Relaxed structures: VAg3

In VAg3, every V atom was replaced by Ti or Nb. Each began in the structure of VAg3, and the atoms and the lattice relaxed within its symmetry.

NbAg3 (Pm-3m), held on the lattice of VAg3, relaxed in PBE (VASP):
{"group": "Pm-3m", "cell": {"a": 4.13}, "sites": [["Ag", "3c", 0, 0.5, 0.5], ["Nb", "1a", 0, 0, 0]]}
